Relaxed structures: ZnAl2O4

In ZnAl2O4, every O atom was replaced by S or Se. Each began in the structure of ZnAl2O4, and the atoms and the lattice relaxed within its symmetry.

ZnAl2O4 (Fd-3m), relaxed in revPBE (Quantum ESPRESSO):
{"group": "Fd-3m", "origin": 2, "cell": {"a": 8.222}, "sites": [["Al", "16d", 0, 0, 0.5], ["O", "32e", 0.0145, 0.0145, 0.7355], ["Zn", "8a", 0.125, 0.125, 0.125]]}

ZnAl2S4 (Fd-3m), relaxed in LDA (CP2K):
{"group": "Fd-3m", "origin": 2, "cell": {"a": 9.895}, "sites": [["Al", "16d", 0, 0, 0.5], ["S", "32e", 0.0091, 0.0091, 0.7409], ["Zn", "8a", 0.125, 0.125, 0.125]]}

ZnAl2Se4 (Fd-3m), relaxed in revPBE (Quantum ESPRESSO):
{"group": "Fd-3m", "origin": 2, "cell": {"a": 10.762}, "sites": [["Al", "16d", 0, 0, 0.5], ["Se", "32e", 0.0097, 0.0097, 0.7403], ["Zn", "8a", 0.125, 0.125, 0.125]]}

ZnAl2Se4 (Fd-3m), relaxed in LDA (CP2K):
{"group": "Fd-3m", "origin": 2, "cell": {"a": 10.479}, "sites": [["Al", "16d", 0, 0, 0.5], ["Se", "32e", 0.0088, 0.0088, 0.7412], ["Zn", "8a", 0.125, 0.125, 0.125]]}
